Relaxed structures: In2GaTe2Se

In In2GaTe2Se, one Ga atom in 4 was replaced by Al, Ge or Cd. All runs used one cell of 24 atoms, in which the atoms and the lattice relaxed.

Al substituting for Ga in In2GaTe2Se (P3m1), 1 in 4, relaxed in PBEsol (VASP):
{"group": "P3m1", "cell": {"a": 8.427, "c": 10.252}, "sites": [["Al", "1a", 0, 0, 0.3144], ["Ga", "3d", 0.502, 0.0041, 0.3209], ["In", "1b", "1/3", "2/3", 0.0273], ["In", "1c", "2/3", "1/3", 0.6603], ["In", "3d", 0.1679, 0.3359, 0.6604], ["In", "3d", 0.3329, 0.1664, 0.02], ["Se", "1c", "2/3", "1/3", 0.1681], ["Se", "3d", 0.1516, 0.3031, 0.1823], ["Te", "1a", 0, 0, 0.8378], ["Te", "1b", "1/3", "2/3", 0.4845], ["Te", "3d", 0.0006, 0.5003, 0.8392], ["Te", "3d", 0.3204, 0.1602, 0.4797]]}

Ge substituting for Ga in In2GaTe2Se (P3m1), 1 in 4, relaxed in PBEsol (VASP):
{"group": "P3m1", "cell": {"a": 8.424, "c": 10.237}, "sites": [["Ga", "3d", 0.0008, 0.5004, 0.3193], ["Ge", "1a", 0, 0, 0.3208], ["In", "1b", "1/3", "2/3", 0.02], ["In", "1c", "2/3", "1/3", 0.6607], ["In", "3d", 0.1669, 0.3339, 0.6609], ["In", "3d", 0.3341, 0.167, 0.0231], ["Se", "1c", "2/3", "1/3", 0.1743], ["Se", "3d", 0.1668, 0.3337, 0.1736], ["Te", "1a", 0, 0, 0.8393], ["Te", "1b", "1/3", "2/3", 0.4869], ["Te", "3d", 0.3292, 0.1646, 0.4842], ["Te", "3d", 0.5005, 0.001, 0.8383]]}

Cd substituting for Ga in In2GaTe2Se (P3m1), 1 in 4, relaxed in PBEsol (VASP):
{"group": "P3m1", "cell": {"a": 8.407, "c": 10.318}, "sites": [["Cd", "1a", 0, 0, 0.3197], ["Ga", "3d", 0.0002, 0.5001, 0.3202], ["In", "1b", "1/3", "2/3", 0.0167], ["In", "1c", "2/3", "1/3", 0.6633], ["In", "3d", 0.1665, 0.3331, 0.6606], ["In", "3d", 0.3343, 0.1672, 0.0216], ["Se", "1c", "2/3", "1/3", 0.1738], ["Se", "3d", 0.1674, 0.3347, 0.1724], ["Te", "1a", 0, 0, 0.8386], ["Te", "1b", "1/3", "2/3", 0.487], ["Te", "3d", 0.3348, 0.1674, 0.4878], ["Te", "3d", 0.5, 0.0001, 0.8377]]}
